Trigonal WRu2Co from first principles

This crystal was derived from WMo2Co (R-3m; itself made from Mo by substitution) by replacing Mo by Ru.

Method
VASP relaxed the cell in r2SCAN, with PBE PAW potentials (Co, Ru_pv, W_sv), a 500 eV cutoff, Gaussian smearing of 0.1 eV. A copy was also relaxed with PBEsol (Quantum ESPRESSO) and the machine-learned potential PET-OMat-S.

Computing times, on virtual CPUs of a shared Intel Xeon server
Method | k-points | One run
r2SCAN (VASP) | 15×15×15 | not given
PBEsol (Quantum ESPRESSO) | 15×15×15 | 3.2 min on 16 CPUs
PET-OMat-S | n/a | under 1 s on 1 CPU
PBEsol+DMFT (w2dynamics) | 14×14×14 | not given
One run is the wall time to compute the 4-atom cell from scratch, at fixed geometry with those k-points, plus any analysis of its bands, orbitals and charges, which differs between methods. DMFT's k-points and times are for primitive cells, which can have fewer atoms, and one run covers its bands and all the iterations of its loop.

r2SCAN tends to overstate a metal's moments. The Fermi velocity is from interpolated bands, which at times puts it 10 to 20% too low. The density of states is a broadened average over interpolated bands, and can be 20% or more from the value at the Fermi level itself. The spins were started parallel, and another order may lie lower.

Structure
The crystal is trigonal (R-3m). Its primitive cell in fractional coordinates:
a, b, c = 2.72, 2.72, 8.798 Å; α, β, γ = 90°, 98.89°, 120°
Co 0 0 0
Ru 0.4945 0.7473 0.2418
Ru 0.5055 0.2527 0.7582
W 0 0.5 0.5

Stability
At 0 K, PET-OMat-S finds no imaginary vibration in a supercell of 64 atoms. In r2SCAN it is unstable against its elements.

Properties
Property | r2SCAN | PBEsol | PET-OMat-S
Formation energy (eV/atom) | 0.215 | 0.225 | 0.202
Spin moment per atom (μB) | 0.70 | 0.48 | n/a
Volume per atom (Å³) | 13.86 | 13.44 | 13.89
Bulk modulus (GPa) | n/a | n/a | 241
Density of states at E_F (states/eV per atom) | 0.83 | 1.16 | n/a
Mean Fermi velocity (10⁵ m/s) | 4.6 | 3.8 | n/a

It has no band gap in r2SCAN, and the states at the Fermi level are mainly Ru d and Co d. Dynamical mean-field theory (PBEsol+DMFT in w2dynamics; U = 7.3 eV and J = 0.88 eV on Co d; U = 4.7 eV and J = 0.62 eV on Ru d) describes the paramagnet at 600 K. Such results depend on U and J. The paramagnet is a metal whose quasiparticles are damped, so its mass enhancement is rough. It has a mass enhancement of 1.9 and unscreened d moments of up to 1.0 μB.